Relaxed structures: RbKAlF5

Shear strain was applied to RbKAlF5 between [010] and [100]. The strain is the decrease of the right angle between them, in hundredths of a radian. Indices refer to the conventional cell of the ordered crystal (Pmmm). On the tetragonal axes of the simpler crystal in which K and Rb aren't told apart, [010] is of the type <100> and [100] is of the type <001>. Only the atoms relaxed in the strained cells.

RbKAlF5 (Pmmm), relaxed in vdW-DF3-opt2 (Quantum ESPRESSO):
{"group": "Pmmm", "cell": {"a": 3.742, "b": 5.853, "c": 6.19}, "sites": [["Al", "1d", 0.5, 0, 0.5], ["F", "1c", 0, 0, 0.5], ["F", "4v", 0.5, 0.2188, 0.2947], ["K", "1g", 0, 0.5, 0.5], ["Rb", "1a", 0, 0, 0]]}

RbKAlF5 (Pmmm), relaxed in LDA (CP2K):
{"group": "Pmmm", "cell": {"a": 3.671, "b": 5.709, "c": 6.054}, "sites": [["Al", "1d", 0.5, 0, 0.5], ["F", "1c", 0, 0, 0.5], ["F", "4v", 0.5, 0.2207, 0.2937], ["K", "1g", 0, 0.5, 0.5], ["Rb", "1a", 0, 0, 0]]}

RbKAlF5 (Pmmm), +1.5% shear strain between [010] and [100], relaxed in r2SCAN (our DFT code):
{"group": "P2/m", "cell": {"a": 3.719, "b": 6.225, "c": 5.878, "beta": 90.86}, "sites": [["Al", "1e", 0.5, 0.5, 0], ["F", "1b", 0, 0.5, 0], ["F", "4o", 0.4957, 0.2976, 0.7841], ["K", "1f", 0, 0.5, 0.5], ["Rb", "1a", 0, 0, 0]]}

RbKAlF5 (Pmmm), +1.5% shear strain between [010] and [100], relaxed in PBEsol (our DFT code):
{"group": "P2/m", "cell": {"a": 3.732, "b": 6.2, "c": 5.894, "beta": 90.86}, "sites": [["Al", "1e", 0.5, 0.5, 0], ["F", "1b", 0, 0.5, 0], ["F", "4o", 0.4954, 0.296, 0.7839], ["K", "1f", 0, 0.5, 0.5], ["Rb", "1a", 0, 0, 0]]}

RbKAlF5 (Pmmm), +1.5% shear strain between [010] and [100], relaxed in vdW-DF3-opt2 (Quantum ESPRESSO):
{"group": "P2/m", "cell": {"a": 3.742, "b": 6.19, "c": 5.853, "beta": 90.86}, "sites": [["Al", "1e", 0.5, 0.5, 0], ["F", "1b", 0, 0.5, 0], ["F", "4o", 0.4957, 0.2947, 0.7812], ["K", "1f", 0, 0.5, 0.5], ["Rb", "1a", 0, 0, 0]]}

RbKAlF5 (Pmmm), +1.5% shear strain between [010] and [100], relaxed in LDA (CP2K):
{"group": "P2/m", "cell": {"a": 3.671, "b": 6.055, "c": 5.709, "beta": 90.86}, "sites": [["Al", "1e", 0.5, 0.5, 0], ["F", "1b", 0, 0.5, 0], ["F", "4o", 0.4961, 0.2937, 0.7793], ["K", "1f", 0, 0.5, 0.5], ["Rb", "1a", 0, 0, 0]]}

RbKAlF5 (Pmmm), +3% shear strain between [010] and [100], relaxed in r2SCAN (our DFT code):
{"group": "P2/m", "cell": {"a": 3.72, "b": 6.225, "c": 5.879, "beta": 91.72}, "sites": [["Al", "1e", 0.5, 0.5, 0], ["F", "1b", 0, 0.5, 0], ["F", "4o", 0.4914, 0.2975, 0.7841], ["K", "1f", 0, 0.5, 0.5], ["Rb", "1a", 0, 0, 0]]}

RbKAlF5 (Pmmm), +3% shear strain between [010] and [100], relaxed in PBEsol (our DFT code):
{"group": "P2/m", "cell": {"a": 3.733, "b": 6.2, "c": 5.894, "beta": 91.72}, "sites": [["Al", "1e", 0.5, 0.5, 0], ["F", "1b", 0, 0.5, 0], ["F", "4o", 0.4909, 0.2959, 0.7839], ["K", "1f", 0, 0.5, 0.5], ["Rb", "1a", 0, 0, 0]]}

RbKAlF5 (Pmmm), +3% shear strain between [010] and [100], relaxed in vdW-DF3-opt2 (Quantum ESPRESSO):
{"group": "P2/m", "cell": {"a": 3.742, "b": 6.19, "c": 5.854, "beta": 91.72}, "sites": [["Al", "1e", 0.5, 0.5, 0], ["F", "1b", 0, 0.5, 0], ["F", "4o", 0.4915, 0.2946, 0.7812], ["K", "1f", 0, 0.5, 0.5], ["Rb", "1a", 0, 0, 0]]}

RbKAlF5 (Pmmm), +3% shear strain between [010] and [100], relaxed in LDA (CP2K):
{"group": "P2/m", "cell": {"a": 3.671, "b": 6.055, "c": 5.71, "beta": 91.72}, "sites": [["Al", "1e", 0.5, 0.5, 0], ["F", "1b", 0, 0.5, 0], ["F", "4o", 0.4913, 0.2936, 0.7793], ["K", "1f", 0, 0.5, 0.5], ["Rb", "1a", 0, 0, 0]]}

RbKAlF5 (Pmmm), +4.5% shear strain between [010] and [100], relaxed in r2SCAN (our DFT code):
{"group": "P2/m", "cell": {"a": 3.72, "b": 6.225, "c": 5.88, "beta": 92.58}, "sites": [["Al", "1e", 0.5, 0.5, 0], ["F", "1b", 0, 0.5, 0], ["F", "4o", 0.4871, 0.2974, 0.7841], ["K", "1f", 0, 0.5, 0.5], ["Rb", "1a", 0, 0, 0]]}

RbKAlF5 (Pmmm), +4.5% shear strain between [010] and [100], relaxed in PBEsol (our DFT code):
{"group": "P2/m", "cell": {"a": 3.733, "b": 6.2, "c": 5.895, "beta": 92.58}, "sites": [["Al", "1e", 0.5, 0.5, 0], ["F", "1b", 0, 0.5, 0], ["F", "4o", 0.4864, 0.2958, 0.7839], ["K", "1f", 0, 0.5, 0.5], ["Rb", "1a", 0, 0, 0]]}

RbKAlF5 (Pmmm), +4.5% shear strain between [010] and [100], relaxed in vdW-DF3-opt2 (Quantum ESPRESSO):
{"group": "P2/m", "cell": {"a": 3.743, "b": 6.19, "c": 5.854, "beta": 92.58}, "sites": [["Al", "1e", 0.5, 0.5, 0], ["F", "1b", 0, 0.5, 0], ["F", "4o", 0.4873, 0.2945, 0.7813], ["K", "1f", 0, 0.5, 0.5], ["Rb", "1a", 0, 0, 0]]}

RbKAlF5 (Pmmm), +4.5% shear strain between [010] and [100], relaxed in r2SCAN+D3(BJ) (our DFT code):
{"group": "P2/m", "cell": {"a": 3.712, "b": 6.175, "c": 5.826, "beta": 92.58}, "sites": [["Al", "1e", 0.5, 0.5, 0], ["F", "1b", 0, 0.5, 0], ["F", "4o", 0.4875, 0.296, 0.7824], ["K", "1f", 0, 0.5, 0.5], ["Rb", "1a", 0, 0, 0]]}

RbKAlF5 (Pmmm), +4.5% shear strain between [010] and [100], relaxed in LDA (CP2K):
{"group": "P2/m", "cell": {"a": 3.671, "b": 6.055, "c": 5.711, "beta": 92.58}, "sites": [["Al", "1e", 0.5, 0.5, 0], ["F", "1b", 0, 0.5, 0], ["F", "4o", 0.4875, 0.2935, 0.7794], ["K", "1f", 0, 0.5, 0.5], ["Rb", "1a", 0, 0, 0]]}
